Relaxed structures: Sr2Ir4GeSb3

One point defect at a time was put into Sr2Ir4GeSb3: Sb vacancy (4-fold site); Ge-on-Ir antisite (site 3 of 3). The perfect cell has 30 atoms. Its lattice was held, and the atoms relaxed.

Sr2Ir4GeSb3 (P-4m2), relaxed in r2SCAN:
{"group": "P-4m2", "cell": {"a": 4.442, "c": 10.745}, "sites": [["Ge", "1c", 0.5, 0.5, 0.5], ["Ir", "1a", 0, 0, 0], ["Ir", "1b", 0.5, 0.5, 0], ["Ir", "2g", 0, 0.5, 0.3794], ["Sb", "1d", 0, 0, 0.5], ["Sb", "2g", 0, 0.5, 0.1364], ["Sr", "2g", 0, 0.5, 0.7425]]}

Sr2Ir4GeSb3 (P-4m2), relaxed in PBEsol:
{"group": "P-4m2", "cell": {"a": 4.406, "c": 10.727}, "sites": [["Ge", "1c", 0.5, 0.5, 0.5], ["Ir", "1a", 0, 0, 0], ["Ir", "1b", 0.5, 0.5, 0], ["Ir", "2g", 0, 0.5, 0.3785], ["Sb", "1d", 0, 0, 0.5], ["Sb", "2g", 0, 0.5, 0.1368], ["Sr", "2g", 0, 0.5, 0.7425]]}

A neutral Sb vacancy (4-fold site) in Sr2Ir4GeSb3 (P-4m2), 30-atom cell, relaxed in r2SCAN:
{"group": "C222", "cell": {"a": 6.282, "b": 18.846, "c": 10.745}, "sites": [["Ge", "2c", 0, 0.5, 0.5], ["Ge", "4h", 0, 0.1677, 0.5], ["Ir", "2a", 0, 0, 0], ["Ir", "2b", 0, 0.5, 0], ["Ir", "4g", 0, 0.1652, 0], ["Ir", "4g", 0, 0.3352, 0], ["Ir", "4k", 0.25, 0.25, 0.3867], ["Ir", "8l", 0.1793, 0.059, 0.579], ["Sb", "4h", 0, 0.3431, 0.5], ["Sb", "4k", 0.25, 0.25, 0.1364], ["Sb", "8l", 0.2462, 0.0822, 0.8565], ["Sr", "4k", 0.25, 0.25, 0.7401], ["Sr", "8l", 0.2478, 0.4166, 0.2544]]}

A neutral Sb vacancy (4-fold site) in Sr2Ir4GeSb3 (P-4m2), 30-atom cell, relaxed in PBEsol:
{"group": "C222", "cell": {"a": 6.232, "b": 18.695, "c": 10.727}, "sites": [["Ge", "2c", 0, 0.5, 0.5], ["Ge", "4h", 0, 0.1677, 0.5], ["Ir", "2a", 0, 0, 0], ["Ir", "2b", 0, 0.5, 0], ["Ir", "4g", 0, 0.1641, 0], ["Ir", "4g", 0, 0.3363, 0], ["Ir", "4k", 0.25, 0.25, 0.3851], ["Ir", "8l", 0.1744, 0.0575, 0.5818], ["Sb", "4h", 0, 0.3436, 0.5], ["Sb", "4k", 0.25, 0.25, 0.1353], ["Sb", "8l", 0.2452, 0.0814, 0.8536], ["Sr", "4k", 0.25, 0.25, 0.7411], ["Sr", "8l", 0.246, 0.4158, 0.254]]}

A neutral Ge-on-Ir antisite (site 3 of 3) in Sr2Ir4GeSb3 (P-4m2), 30-atom cell, relaxed in r2SCAN:
30
Lattice="4.442 4.442 0 -4.442 8.884 0 0 0 10.7448" pbc="T T T"
Ir 0.001 4.511 0.034
Ir 2.148 6.655 0.031
Ir -2.148 11.113 0.031
Ir -0.001 13.257 0.034
Sb 2.221 4.442 1.52
Sb -2.207 8.883 1.474
Sb 2.207 8.885 1.474
Sr 0 2.221 2.712
Sr -0.041 6.678 2.716
Sr 0.041 11.09 2.716
Ir 2.221 4.442 4.126
Ir 2.212 8.834 4.079
Ir -2.212 8.934 4.079
Sb -0.025 4.445 5.325
Ge -2.221 6.663 5.312
Ge 2.067 6.658 5.295
Sb -4.417 8.881 5.325
Ge -2.067 11.11 5.295
Sb 0 8.884 5.38
Ir -0.062 6.641 6.648
Ir 0.062 11.127 6.648
Ge 0 2.221 6.799
Sr 2.221 4.442 7.966
Sr -2.215 8.915 7.972
Sr 2.215 8.853 7.972
Sb -0.025 6.677 9.25
Sb 0.025 11.091 9.25
Sb 0 2.221 9.504
Ir -2.221 6.663 10.737
Ir 0 8.884 10.722

A neutral Ge-on-Ir antisite (site 3 of 3) in Sr2Ir4GeSb3 (P-4m2), 30-atom cell, relaxed in PBEsol:
30
Lattice="4.4064 4.4064 0 -4.4064 8.8128 0 0 0 10.7275" pbc="T T T"
Ir -0.001 4.481 0.034
Ir 2.125 6.603 0.03
Ir -2.125 11.022 0.03
Ir 0.001 13.145 0.034
Sb 2.203 4.406 1.515
Sb -2.188 8.811 1.476
Sb 2.188 8.815 1.476
Sr 0 2.203 2.701
Sr -0.04 6.625 2.715
Sr 0.04 11 2.715
Ir 2.203 4.406 4.1
Ir 2.194 8.766 4.062
Ir -2.194 8.859 4.062
Sb -0.023 4.403 5.317
Ge -2.203 6.61 5.301
Ge 2.064 6.603 5.293
Sb -4.384 8.816 5.317
Ge -2.064 11.023 5.293
Sb 0 8.813 5.373
Ir -0.059 6.586 6.646
Ir 0.059 11.039 6.646
Ge 0 2.203 6.804
Sr 2.203 4.406 7.96
Sr -2.199 8.845 7.96
Sr 2.199 8.781 7.96
Sb -0.029 6.627 9.226
Sb 0.029 10.999 9.226
Sb 0 2.203 9.487
Ir -2.203 6.61 10.722
Ir 0 8.813 10.706
